Relaxed structures: BaSeS

Sheets with different numbers of (010) layers were taken from layered BaSeS, stacked as in the bulk. Indices refer to the conventional cell of the ordered crystal (Cmcm). Each sheet stands free in vacuum, and its atoms and in-plane lattice relaxed.

BaSeS (Cmcm), relaxed in rev-vdW-DF2 (CP2K):
{"group": "Cmcm", "cell": {"a": 4.415, "b": 19.14, "c": 4.392}, "sites": [["Ba", "4c", 0, 0.1391, 0.75], ["S", "4c", 0, 0.3133, 0.75], ["Se", "4c", 0, 0.4356, 0.75]]}

A sheet of BaSeS (Cmcm), 1 layer, relaxed in HSE06+D3 (VASP):
6
Lattice="4.3522 0 0 0 4.3522 0 0 0 20.0581" pbc="T T F"
Se 3.264 2.176 6.536
Ba 1.088 0 7.888
S 3.264 2.176 8.781
S 1.088 0 11.277
Ba 3.264 2.176 12.17
Se 1.088 0 13.522

A sheet of BaSeS (Cmcm), 1 layer, relaxed in rVV10 (our DFT code):
6
Lattice="4.3963 0 0 0 4.3962 0 0 0 20.0581" pbc="T T F"
Se 3.297 2.198 6.517
Ba 1.099 0 7.928
S 3.297 2.198 8.816
S 1.099 0 11.242
Ba 3.297 2.198 12.13
Se 1.099 0 13.541

A sheet of BaSeS (Cmcm), 1 layer, relaxed in r2SCAN+D3(BJ) (our DFT code):
6
Lattice="4.3697 0 0 0 4.3697 0 0 0 20.0581" pbc="T T F"
Se 3.277 2.185 6.555
Ba 1.092 0 7.924
S 3.277 2.185 8.812
S 1.092 0 11.246
Ba 3.277 2.185 12.135
Se 1.092 0 13.503

A sheet of BaSeS (Cmcm), 1 layer, relaxed in rev-vdW-DF2 (CP2K):
6
Lattice="4.4061 0 0 0 4.4061 0 0 0 20.0581" pbc="T T F"
Se 3.305 2.203 6.49
Ba 1.102 0 7.886
S 3.305 2.203 8.798
S 1.102 0 11.26
Ba 3.305 2.203 12.172
Se 1.102 0 13.568

A sheet of BaSeS (Cmcm), 2 layers, relaxed in HSE06+D3 (VASP):
12
Lattice="4.3483 0 0 0 4.3518 0 0 0 29.5872" pbc="T T F"
Se 3.261 2.176 6.449
Ba 1.087 0 7.802
S 3.261 2.176 8.695
S 1.087 0 11.18
Ba 3.261 2.176 12.076
Se 1.087 0 13.437
Se 3.261 0 16.151
Ba 1.087 2.176 17.512
S 3.261 0 18.407
S 1.087 2.176 20.892
Ba 3.261 0 21.785
Se 1.087 2.176 23.138

A sheet of BaSeS (Cmcm), 2 layers, relaxed in rVV10 (our DFT code):
12
Lattice="4.3924 0 0 0 4.3986 0 0 0 29.5872" pbc="T T F"
Se 3.294 2.199 6.515
Ba 1.098 0 7.925
S 3.294 2.199 8.814
S 1.098 0 11.222
Ba 3.294 2.199 12.114
Se 1.098 0 13.556
Se 3.294 0 16.032
Ba 1.098 2.199 17.473
S 3.294 0 18.365
S 1.098 2.199 20.773
Ba 3.294 0 21.662
Se 1.098 2.199 23.072

A sheet of BaSeS (Cmcm), 2 layers, relaxed in r2SCAN+D3(BJ) (our DFT code):
12
Lattice="4.3654 0 0 0 4.3681 0 0 0 29.5872" pbc="T T F"
Se 3.274 2.184 6.553
Ba 1.091 0 7.92
S 3.274 2.184 8.81
S 1.091 0 11.225
Ba 3.274 2.184 12.123
Se 1.091 0 13.499
Se 3.274 0 16.088
Ba 1.091 2.184 17.464
S 3.274 0 18.362
S 1.091 2.184 20.777
Ba 3.274 0 21.667
Se 1.091 2.184 23.034

A sheet of BaSeS (Cmcm), 2 layers, relaxed in rev-vdW-DF2 (CP2K):
12
Lattice="4.3996 0 0 0 4.4103 0 0 0 29.5872" pbc="T T F"
Se 3.3 2.205 6.467
Ba 1.1 0 7.864
S 3.3 2.205 8.775
S 1.1 0 11.218
Ba 3.3 2.205 12.13
Se 1.1 0 13.559
Se 3.3 0 16.029
Ba 1.1 2.205 17.458
S 3.3 0 18.369
S 1.1 2.205 20.812
Ba 3.3 0 21.723
Se 1.1 2.205 23.12

A sheet of BaSeS (Cmcm), 3 layers, relaxed in HSE06+D3 (VASP):
18
Lattice="4.3467 0 0 0 4.3517 0 0 0 39.1162" pbc="T T F"
Se 3.26 2.176 6.368
Ba 1.087 0 7.721
S 3.26 2.176 8.614
S 1.087 0 11.1
Ba 3.26 2.176 11.996
Se 1.087 0 13.357
Se 3.26 0 16.07
Ba 1.087 2.176 17.433
S 3.26 0 18.326
S 1.087 2.176 20.79
Ba 3.26 0 21.683
Se 1.087 2.176 23.046
Se 3.26 2.176 25.76
Ba 1.087 0 27.12
S 3.26 2.176 28.016
S 1.087 0 30.502
Ba 3.26 2.176 31.395
Se 1.087 0 32.748

A sheet of BaSeS (Cmcm), 3 layers, relaxed in rVV10 (our DFT code):
18
Lattice="4.3912 0 0 0 4.3995 0 0 0 39.1162" pbc="T T F"
Se 3.293 2.2 6.514
Ba 1.098 0 7.924
S 3.293 2.2 8.813
S 1.098 0 11.221
Ba 3.293 2.2 12.113
Se 1.098 0 13.554
Se 3.293 0 16.029
Ba 1.098 2.2 17.469
S 3.293 0 18.363
S 1.098 2.2 20.753
Ba 3.293 0 21.647
Se 1.098 2.2 23.087
Se 3.293 2.2 25.562
Ba 1.098 0 27.003
S 3.293 2.2 27.895
S 1.098 0 30.303
Ba 3.293 2.2 31.193
Se 1.098 0 32.603

A sheet of BaSeS (Cmcm), 3 layers, relaxed in r2SCAN+D3(BJ) (our DFT code):
18
Lattice="4.3641 0 0 0 4.3675 0 0 0 39.1162" pbc="T T F"
Se 3.273 2.184 6.551
Ba 1.091 0 7.918
S 3.273 2.184 8.808
S 1.091 0 11.224
Ba 3.273 2.184 12.123
Se 1.091 0 13.498
Se 3.273 0 16.086
Ba 1.091 2.184 17.46
S 3.273 0 18.36
S 1.091 2.184 20.756
Ba 3.273 0 21.656
Se 1.091 2.184 23.031
Se 3.273 2.184 25.618
Ba 1.091 0 26.994
S 3.273 2.184 27.893
S 1.091 0 30.308
Ba 3.273 2.184 31.198
Se 1.091 0 32.565

A sheet of BaSeS (Cmcm), 3 layers, relaxed in rev-vdW-DF2 (CP2K):
18
Lattice="4.3967 0 0 0 4.4118 0 0 0 39.1162" pbc="T T F"
Se 3.298 2.206 6.441
Ba 1.099 0 7.837
S 3.298 2.206 8.749
S 1.099 0 11.194
Ba 3.298 2.206 12.104
Se 1.099 0 13.535
Se 3.298 0 16.003
Ba 1.099 2.206 17.434
S 3.298 0 18.344
S 1.099 2.206 20.772
Ba 3.298 0 21.682
Se 1.099 2.206 23.114
Se 3.298 2.206 25.581
Ba 1.099 0 27.012
S 3.298 2.206 27.923
S 1.099 0 30.367
Ba 3.298 2.206 31.279
Se 1.099 0 32.675
